Relaxed structures: GaCl2

Films of GaCl2 with (001) faces were cut to different thicknesses. Each has the bulk's composition, and bare surfaces. The in-plane lattice was held at the bulk's, and all atoms relaxed.

GaCl2 (Pnna), relaxed in PBEsol:
{"group": "Pnna", "cell": {"a": 7.08, "b": 9.462, "c": 9.496}, "sites": [["Cl", "8e", 0.0015, 0.5409, 0.188], ["Cl", "8e", 0.1686, 0.1828, 0.0527], ["Ga", "4c", 0.25, 0, 0.1806], ["Ga", "4d", 0.1592, 0.75, 0.75]]}

The (001) surface of GaCl2 (Pnna), 4.7 Å film, relaxed in PBEsol:
12
Lattice="7.0797 0 0 0 9.4615 0 0 0 16.7471" pbc="T T F"
Cl 1.214 3.02 6.62
Cl 2.325 6.441 6.62
Cl 3.543 0.365 7.646
Cl 7.077 9.097 7.646
Ga 1.77 4.731 7.873
Ga 6.203 2.365 8.374
Ga 4.416 7.096 8.374
Ga 1.77 0 8.874
Cl 3.543 4.366 9.101
Cl 7.077 5.095 9.101
Cl 1.214 1.711 10.128
Cl 2.325 7.751 10.128

The (001) surface of GaCl2 (Pnna), 9.5 Å film, relaxed in PBEsol:
24
Lattice="7.0797 0 0 0 9.4615 0 0 0 21.4959" pbc="T T F"
Cl 1.182 2.996 6.546
Cl 2.358 6.466 6.546
Cl 3.547 0.366 7.699
Ga 1.77 4.731 7.73
Cl 7.073 9.095 7.699
Ga 6.118 2.385 8.437
Ga 4.501 7.076 8.437
Ga 1.77 0 8.908
Cl 3.531 4.332 8.982
Cl 0.009 5.13 8.982
Cl 1.22 1.712 10.18
Cl 2.32 7.75 10.18
Cl 4.76 1.712 11.316
Cl 5.86 7.75 11.316
Cl 7.071 4.332 12.514
Cl 3.549 5.13 12.514
Ga 5.31 0 12.587
Ga 2.578 2.385 13.059
Ga 0.962 7.076 13.059
Cl 0.007 0.366 13.797
Ga 5.31 4.731 13.766
Cl 3.533 9.095 13.797
Cl 4.722 2.996 14.95
Cl 5.898 6.466 14.95

The (001) surface of GaCl2 (Pnna), 14.2 Å film, relaxed in PBEsol:
36
Lattice="7.0797 0 0 0 9.4615 0 0 0 26.2448" pbc="T T F"
Cl 1.193 2.994 6.544
Cl 2.347 6.467 6.544
Cl 3.544 0.372 7.703
Ga 1.77 4.731 7.728
Cl 7.075 9.089 7.703
Ga 6.104 2.383 8.425
Ga 4.516 7.078 8.425
Ga 1.77 0 8.915
Cl 3.531 4.339 8.985
Cl 0.009 5.122 8.985
Cl 1.207 1.71 10.185
Cl 2.333 7.751 10.185
Cl 4.735 1.73 11.251
Cl 5.885 7.731 11.251
Ga 5.31 0 12.465
Cl 7.074 4.342 12.54
Cl 3.546 5.12 12.54
Ga 2.453 2.365 13.122
Ga 1.087 7.096 13.122
Cl 7.074 0.389 13.705
Cl 3.546 9.072 13.705
Ga 5.31 4.731 13.78
Cl 4.735 3 14.993
Cl 5.885 6.461 14.993
Cl 1.207 3.02 16.06
Cl 2.333 6.441 16.06
Cl 3.531 0.391 17.26
Ga 1.77 4.731 17.33
Cl 0.009 9.07 17.26
Ga 6.104 2.348 17.82
Ga 4.516 7.114 17.82
Ga 1.77 0 18.517
Cl 3.544 4.359 18.542
Cl 7.075 5.103 18.542
Cl 1.193 1.737 19.701
Cl 2.347 7.725 19.701
